Relaxed structures: Ti2Pt3Se10

Biaxial strain was applied to Ti2Pt3Se10 in the (11-20) plane. Positive strain is tensile. The atoms and the rest of the lattice relaxed, so that the only stress is the imposed one.

Ti2Pt3Se10 (P-3m1), -0.5% biaxial strain in the (11-20) plane, relaxed in PBE+D3(BJ) (VASP):
{"group": "C2/m", "cell": {"a": 6.333, "b": 3.684, "c": 26.246, "beta": 90.0}, "sites": [["Pt", "2a", 0, 0, 0], ["Pt", "4i", 0.0014, 0, 0.1899], ["Se", "4i", 0.1645, 0.5, 0.759], ["Se", "4i", 0.165, 0.5, 0.5516], ["Se", "4i", 0.1659, 0.5, 0.9492], ["Se", "4i", 0.1672, 0.5, 0.1394], ["Se", "4i", 0.1676, 0.5, 0.336], ["Ti", "4i", 0.001, 0, 0.3927]]}

Ti2Pt3Se10 (P-3m1), -1% biaxial strain in the (11-20) plane, relaxed in PBE+D3(BJ) (VASP):
{"group": "C2/m", "cell": {"a": 6.301, "b": 3.694, "c": 26.114, "beta": 90.0}, "sites": [["Pt", "2a", 0, 0, 0], ["Pt", "4i", 0.0029, 0, 0.19], ["Se", "4i", 0.162, 0.5, 0.7587], ["Se", "4i", 0.163, 0.5, 0.5513], ["Se", "4i", 0.165, 0.5, 0.9489], ["Se", "4i", 0.1679, 0.5, 0.1392], ["Se", "4i", 0.1687, 0.5, 0.3357], ["Ti", "4i", 0.0023, 0, 0.3927]]}

Ti2Pt3Se10 (P-3m1), -1.5% biaxial strain in the (11-20) plane, relaxed in PBE+D3(BJ) (VASP):
{"group": "C2/m", "cell": {"a": 6.269, "b": 3.705, "c": 25.982, "beta": 90.0}, "sites": [["Pt", "2a", 0, 0, 0], ["Pt", "4i", 0.0051, 0, 0.19], ["Se", "4i", 0.159, 0.5, 0.7584], ["Se", "4i", 0.1602, 0.5, 0.5511], ["Se", "4i", 0.1641, 0.5, 0.9487], ["Se", "4i", 0.1692, 0.5, 0.1389], ["Se", "4i", 0.1708, 0.5, 0.3355], ["Ti", "4i", 0.0044, 0, 0.3928]]}

Ti2Pt3Se10 (P-3m1), -1.5% biaxial strain in the (11-20) plane, other dimensions held, relaxed in PBE+D3(BJ) (VASP):
{"group": "C2/m", "cell": {"a": 6.269, "b": 3.675, "c": 25.982, "beta": 90.0}, "sites": [["Pt", "2a", 0, 0, 0], ["Pt", "4i", 0.0035, 0, 0.1903], ["Se", "4i", 0.1615, 0.5, 0.7579], ["Se", "4i", 0.1625, 0.5, 0.5507], ["Se", "4i", 0.165, 0.5, 0.9484], ["Se", "4i", 0.1684, 0.5, 0.1389], ["Se", "4i", 0.1694, 0.5, 0.3355], ["Ti", "4i", 0.0029, 0, 0.393]]}
